Dy7Eu4Ni4In9 (Cmmm)

The starting structure is that of Dy11Ni4In9 (Cmmm), with the Dy on one of its sites replaced by Eu.

VASP relaxed the atoms and the lattice in PBE+U, with PBE PAW potentials (Ni_pv, In_d, Eu, Dy_3), a 520 eV cutoff, Gaussian smearing of 0.1 eV, U = 6 eV on Eu f and 2×2×7 k-points along the computed cell's own vectors. The spins are collinear and spin–orbit coupling is left out, so no moment has an orbital part. An atom's moment is the part within a sphere round it, so the atoms' moments needn't add up to the cell's. In a test, a search of spin orders like the one below ended with antiparallel spins for three in four known antiferromagnets, and with parallel ones for seven in eight ferromagnets.

Computing times, on virtual CPUs of a shared server
Method | k-points | Work | Runs | Total CPU time
PBE+U (VASP) | 2×2×7 | 1 cell of 24 atoms, relaxed | 4 | 36 h
A total includes any relaxation, mostly from another method's geometry, and further runs for band edges, spin states, other properties or references, whose cells and meshes can differ.

The 4f electrons of Dy are frozen in the core, as in Dy³⁺, so no computed moment includes theirs. By Hund's rules the free ion has 10 μB, from spin and orbit together, and a crystal's field can lower that. The PBE+U formation energy is against the pure elements, each relaxed by the same method, and has no fitted corrections. In a test on known compounds, such values lay typically 0.05 eV per atom from measured enthalpies, and over 0.18 in one case of ten. It doesn't show whether the crystal is stable against other compounds.

Property | Method and value
Net spin moment of the 24-atom cell, without the 4f electrons of Dy | PBE+U gives 28.52 μB
Formation energy | PBE+U gives −0.437 eV/atom
Volume | PBE+U gives 24.95 Å³ per atom

In PBE+U the state given has parallel spins, and no gap or one of under 0.1 eV. Its spins started with sizes of 1.5 μB on Ni and 7 μB on Eu. The crystal was first relaxed from a start with the spin of Eu opposed to those of the 3d metals, and two other patterns of signs were then tried at that geometry. The first state is the one given. The nearest other had antiparallel spins that cancel, and lay within 1 meV per atom of Eu of it, above or below. So small a difference leaves the true order open. The relaxation kept the symmetry of the atoms and their starting spins. Any distortions of under 0.02 Å were then averaged out.

The crystal is orthorhombic (Cmmm). Its 24-atom cell in extended XYZ format, in Å:
24
Lattice="7.4621 -11.0628 0 7.4621 11.0628 0 0 0 3.6271" pbc="T T T"
Ni 5.311 -2.098 1.814
Ni 9.613 2.098 1.814
Ni 5.311 2.098 1.814
Ni 9.613 -2.098 1.814
In 8.92 5.182 1.814
In 6.004 -5.182 1.814
In 8.92 -5.182 1.814
In 6.004 5.182 1.814
In 2.21 -1.506 1.814
In 12.714 1.506 1.814
In 2.21 1.506 1.814
In 12.714 -1.506 1.814
In 7.462 0 1.814
Eu 3.667 -3.773 0
Eu 11.257 3.773 0
Eu 3.667 3.773 0
Eu 11.257 -3.773 0
Dy 7.462 7.499 0
Dy 7.462 -7.499 0
Dy 7.462 2.693 0
Dy 7.462 -2.693 0
Dy 4.72 0 0
Dy 10.204 0 0
Dy 0 0 0

Spin moments in μB, without the 4f electrons of Dy, in the same order of atoms:
PBE+U: −0.05 −0.05 −0.05 −0.05 −0.01 −0.01 −0.01 −0.01 0.00 0.00 0.00 0.00 0.01 6.74 6.74 6.74 6.74 0.01 0.01 0.01 0.01 0.02 0.02 0.00